Computed properties of HfPt2Ag (P4/mmm)

The starting structure is a calculated one from the Alexandria database (agm001118734).

How was it computed?
We optimised the atoms and lattice with plane-wave r2SCAN in our DFT code, keeping the symmetry. For comparison we relaxed it with the hybrid HSE06 (our DFT code).

Computing times, on virtual CPUs of a shared Intel Xeon server
Method | k-points | One run
r2SCAN (our DFT code) | 11×11×7 | 63 s on 1 CPU
r2SCAN (VASP) | 11×11×7 | not given
r2SCAN+SOC (our DFT code) | 11×11×7 | 1.8 min on 1 CPU
mBEEF (VASP) | 11×11×7 | not given
HSE06 (our DFT code) | 9×9×6 | 63 s on 4 CPUs
One run is the wall time to compute the 4-atom cell from scratch, at fixed geometry with those k-points, plus any analysis of its bands, orbitals and charges, which differs between methods.

The plasma energy is the unscreened one, from the bands' slopes on the Fermi surface, which was sampled on a fine grid of its own, and not on the k-mesh. It is not the plasmon's energy, which is shifted by transitions between bands. Among metals that have been measured, Drude fits to optical data mostly come within 10% of such values for simple and noble metals. They are up to about 40% lower for transition metals and their compounds, and lower still for strongly correlated ones. The mean over directions is a root mean square, and can be far from the value in any one direction: here the values in the basal plane and along c differ by a factor of up to 1.5. Spin-orbit coupling can matter with Hf and Pt: in tests on metals with 5d elements, it lowered the plasma energy by 5% typically and 17% at most. The product ρλ of resistivity and mean free path follows from the Fermi surface alone, which was sampled on a fine grid of its own, and not on the k-mesh. It assumes one mean free path λ for all electrons, and gives neither ρ nor λ by itself. The smaller it is, the less resistivity a thin film's or wire's surfaces add. As a guide to real films it is rough: among metals that have been measured, fits to resistivity against thickness match it for some, and are larger for most, at times tenfold. The mean over directions is a harmonic one, and can be far from the value in any one direction: here the values in the basal plane and along c differ by a factor of up to 2.4. Spin-orbit coupling can matter with Hf and Pt: in tests on W and Pt, it raised ρλ by 10 to 25%. HSE06 tends to make a metal's bands too wide and its moments too large, so a GGA is often nearer to measurement.

Where are the atoms?
The crystal is tetragonal (P4/mmm). Its primitive cell in JSON:
{"lattice_angstrom": [[3.4387, 0.0, 0.0], [0.0, 3.4387, 0.0], [0.0, 0.0, 5.7405]], "species": ["Ag", "Hf", "Pt", "Pt"], "fractional": [[0.0, 0.0, 0.5], [0.0, 0.0, 0.0], [0.5, 0.5, 0.2489], [0.5, 0.5, 0.7511]]}

What does the calculation predict?
Formation energy (eV/atom): r2SCAN gives −0.820, HSE06 gives −0.882
Volume per atom (Å³): r2SCAN gives 16.97, HSE06 gives 16.97
Drude plasma energy (mean over directions), in eV: r2SCAN gives 5.08
Resistivity times mean free path, ρλ (mean over directions), in 10⁻¹⁶ Ω m²: r2SCAN gives 15.8

It has no band gap in r2SCAN. It has none in HSE06 either.

What is known of its stability?
At 0 K, PBEsol in our DFT code finds an imaginary vibration in a supercell of 128 atoms, which may only come from too few k-points.